Computed properties of PtRuGeSi (P4mm)

This crystal was built from PtNiGeSi (Pmm2; itself made from NiSi by substitution) by replacing Ni by Ru.

Structure relaxed by PBEsol in the program VASP. Relaxed separately: the machine-learned potential PET-OMat-S.

Computing times, on virtual CPUs of a shared server
Method | k-points | One run
PBEsol (VASP) | 10×10×7 | 4.4 min on 1 CPU
PET-OMat-S | n/a | under 1 s on 1 CPU
One run is the wall time to compute the 4-atom cell from scratch, at fixed geometry with those k-points, plus any analysis of its bands, orbitals and charges, which differs between methods.

A machine-learned potential finds that this structure, once disturbed, distorts and gains at least 25 meV per atom. The density of states is a broadened average over interpolated bands, and can be 20% or more from the value at the Fermi level itself. The Fermi velocity is from interpolated bands, which at times puts it 10 to 20% too low. Bulk PtRuGeSi was computed with parallel spins. At its relaxed geometry under PBEsol, the lower of two antiparallel starts ends within 15 meV per magnetic atom, so the true order is left open.

The crystal is tetragonal (P4mm). Its primitive cell in fractional coordinates:
a, b, c = 3.326, 3.326, 5.194 Å; α, β, γ = 90°, 90°, 90°
Si 0.5 0.5 0.8395
Ru 0 0 0.6803
Ge 0 0 0.1552
Pt 0.5 0.5 0.325

Property | PBEsol | PET-OMat-S
Formation energy (eV/atom) | −0.387 | −0.336
Spin moment per atom (μB) | 0.10 | n/a
Volume per atom (Å³) | 14.36 | 14.83
Density of states at E_F (states/eV per atom) | 0.60 | n/a
Mean Fermi velocity (10⁵ m/s) | 3.1 | n/a

It has no band gap in PBEsol, and the states at the Fermi level are mainly Ru d.

At 0 K, PET-OMat-S finds it unstable against strain.